Relaxed structures: Cd3MnTe4

Biaxial strain was applied to Cd3MnTe4 in the (001) plane. Positive strain is tensile. The atoms and the rest of the lattice relaxed, so that the only stress is the imposed one.

Cd3MnTe4 (Pmm2), +1.5% biaxial strain in the (001) plane, spin-polarized, relaxed in r2SCAN:
{"group": "Pmm2", "cell": {"a": 4.664, "b": 9.335, "c": 6.353}, "sites": [["Cd", "1c", 0.5, 0, 0.5016], ["Cd", "2g", 0, 0.2545, 0.0001], ["Mn", "1d", 0.5, 0.5, 0.4981], ["Te", "1a", 0, 0, 0.2461], ["Te", "1b", 0, 0.5, 0.2672], ["Te", "2h", 0.5, 0.2573, 0.7434]]}

Cd3MnTe4 (Pmm2), +1.5% biaxial strain in the (001) plane, spin-polarized, relaxed in PBEsol:
{"group": "Pmm2", "cell": {"a": 4.597, "b": 9.219, "c": 6.254}, "sites": [["Cd", "1c", 0.5, 0, 0.5028], ["Cd", "2g", 0, 0.2561, 0.0005], ["Mn", "1d", 0.5, 0.5, 0.4966], ["Te", "1a", 0, 0, 0.2448], ["Te", "1b", 0, 0.5, 0.2737], ["Te", "2h", 0.5, 0.2602, 0.7406]]}

Cd3MnTe4 (Pmm2), +3% biaxial strain in the (001) plane, spin-polarized, relaxed in r2SCAN:
{"group": "Pmm2", "cell": {"a": 4.733, "b": 9.473, "c": 6.214}, "sites": [["Cd", "1c", 0.5, 0, 0.5012], ["Cd", "2g", 0, 0.2546, 0.0002], ["Mn", "1d", 0.5, 0.5, 0.4984], ["Te", "1a", 0, 0, 0.2458], ["Te", "1b", 0, 0.5, 0.2682], ["Te", "2h", 0.5, 0.2571, 0.743]]}

Cd3MnTe4 (Pmm2), +3% biaxial strain in the (001) plane, spin-polarized, relaxed in PBEsol:
{"group": "Pmm2", "cell": {"a": 4.665, "b": 9.355, "c": 6.114}, "sites": [["Cd", "1c", 0.5, 0, 0.5023], ["Cd", "2g", 0, 0.2563, 0.0005], ["Mn", "1d", 0.5, 0.5, 0.497], ["Te", "1a", 0, 0, 0.2442], ["Te", "1b", 0, 0.5, 0.2752], ["Te", "2h", 0.5, 0.2598, 0.7401]]}

Cd3MnTe4 (Pmm2), +4.5% biaxial strain in the (001) plane, spin-polarized, relaxed in r2SCAN:
{"group": "Pmm2", "cell": {"a": 4.802, "b": 9.611, "c": 6.071}, "sites": [["Cd", "1c", 0.5, 0, 0.5008], ["Cd", "2g", 0, 0.2547, 0.0002], ["Mn", "1d", 0.5, 0.5, 0.4987], ["Te", "1a", 0, 0, 0.2454], ["Te", "1b", 0, 0.5, 0.2693], ["Te", "2h", 0.5, 0.2569, 0.7427]]}

Cd3MnTe4 (Pmm2), +4.5% biaxial strain in the (001) plane, spin-polarized, relaxed in PBEsol:
{"group": "Pmm2", "cell": {"a": 4.733, "b": 9.491, "c": 5.971}, "sites": [["Cd", "1c", 0.5, 0, 0.5017], ["Cd", "2g", 0, 0.2565, 0.0006], ["Mn", "1d", 0.5, 0.5, 0.4974], ["Te", "1a", 0, 0, 0.2437], ["Te", "1b", 0, 0.5, 0.2768], ["Te", "2h", 0.5, 0.2595, 0.7396]]}

Cd3MnTe4 (Pmm2), +4.5% biaxial strain in the (001) plane, other dimensions held, spin-polarized, relaxed in r2SCAN:
{"group": "Pmm2", "cell": {"a": 4.802, "b": 9.611, "c": 6.487}, "sites": [["Cd", "1c", 0.5, 0, 0.5], ["Cd", "2g", 0, 0.2542, 0.0001], ["Mn", "1d", 0.5, 0.5, 0.4997], ["Te", "1a", 0, 0, 0.2464], ["Te", "1b", 0, 0.5, 0.266], ["Te", "2h", 0.5, 0.2566, 0.7439]]}

Cd3MnTe4 (Pmm2), +4.5% biaxial strain in the (001) plane, other dimensions held, spin-polarized, relaxed in PBEsol:
{"group": "Pmm2", "cell": {"a": 4.733, "b": 9.491, "c": 6.389}, "sites": [["Cd", "1c", 0.5, 0, 0.5005], ["Cd", "2g", 0, 0.2558, 0.0003], ["Mn", "1d", 0.5, 0.5, 0.499], ["Te", "1a", 0, 0, 0.245], ["Te", "1b", 0, 0.5, 0.2724], ["Te", "2h", 0.5, 0.2591, 0.7413]]}
